Relaxed structures: RuAl

Biaxial strain was applied to RuAl in the (111) plane. Positive strain is tensile. The atoms and the rest of the lattice relaxed, so that the only stress is the imposed one.

RuAl (Pm-3m), -1% biaxial strain in the (111) plane, relaxed in PBEsol:
{"group": "R-3m", "cell": {"a": 4.166, "c": 5.189}, "sites": [["Al", "3a", 0, 0, 0], ["Ru", "3b", 0, 0, 0.5]]}

RuAl (Pm-3m), +2% biaxial strain in the (111) plane, relaxed in PBEsol:
{"group": "R-3m", "cell": {"a": 4.292, "c": 5.095}, "sites": [["Al", "3a", 0, 0, 0], ["Ru", "3b", 0, 0, 0.5]]}

RuAl (Pm-3m), +2% biaxial strain in the (111) plane, other dimensions held, relaxed in PBEsol:
{"group": "R-3m", "cell": {"a": 4.292, "c": 5.154}, "sites": [["Al", "3a", 0, 0, 0], ["Ru", "3b", 0, 0, 0.5]]}
